Crystal record: BaY2S2 (I4/mmm)

This crystal was modelled from BaY2O2 (I4/mmm) by replacing O by S.

VASP relaxed the cell in r2SCAN, with PBE PAW potentials (S, Y_sv, Ba_sv_GW), a 520 eV cutoff, Gaussian smearing of 0.1 eV. A copy was also relaxed with PBEsol (Quantum ESPRESSO) and the machine-learned potential SevenNet-l3i5.

Computing times, on virtual CPUs of a shared Intel Xeon server
Method | k-points | One run
r2SCAN (VASP) | 9×9×9 | not given
r2SCAN (GPAW) | 9×9×9 | 8.5 min on 8 CPUs
PBEsol (Quantum ESPRESSO) | 9×9×9 | not given
v2-sregTM (VASP) | 9×9×9 | not given
SCAN (VASP) | 9×9×9 | not given
HSE06 (VASP) | 5×5×5 | not given
SevenNet-l3i5 | n/a | under 1 s on 1 CPU
One run is the wall time to compute the 5-atom cell from scratch, at fixed geometry with those k-points, plus any analysis of its bands, orbitals and charges, which differs between methods.

The cell's proportions changed by 107% as it relaxed. A machine-learned potential finds that this structure, once disturbed, distorts and gains at least 215 meV per atom. The formation energy's elemental references include the S8 molecule. The density of states is a broadened average over interpolated bands, and can be 20% or more from the value at the Fermi level itself.

{"space_group": "I4/mmm (No. 139)", "abc_angstrom": [5.067, 5.067, 11.388], "angles": [90, 90, 90], "sites": [["S", "4d", 0, 0.5, 0.25], ["Y", "4e", 0, 0, 0.3446], ["Ba", "2a", 0, 0, 0]]}

Formation energy (eV/atom): r2SCAN gives −1.536, PBEsol gives −1.384, SevenNet-l3i5 gives −1.265
Volume per atom (Å³): r2SCAN gives 29.24, PBEsol gives 27.80, SevenNet-l3i5 gives 27.68
Density of states at E_F (states/eV per atom): r2SCAN gives 0.81, PBEsol gives 0.84

It has no band gap in r2SCAN, and the states at the Fermi level are mainly Y d.

At 0 K, SevenNet-l3i5 finds it unstable against strain.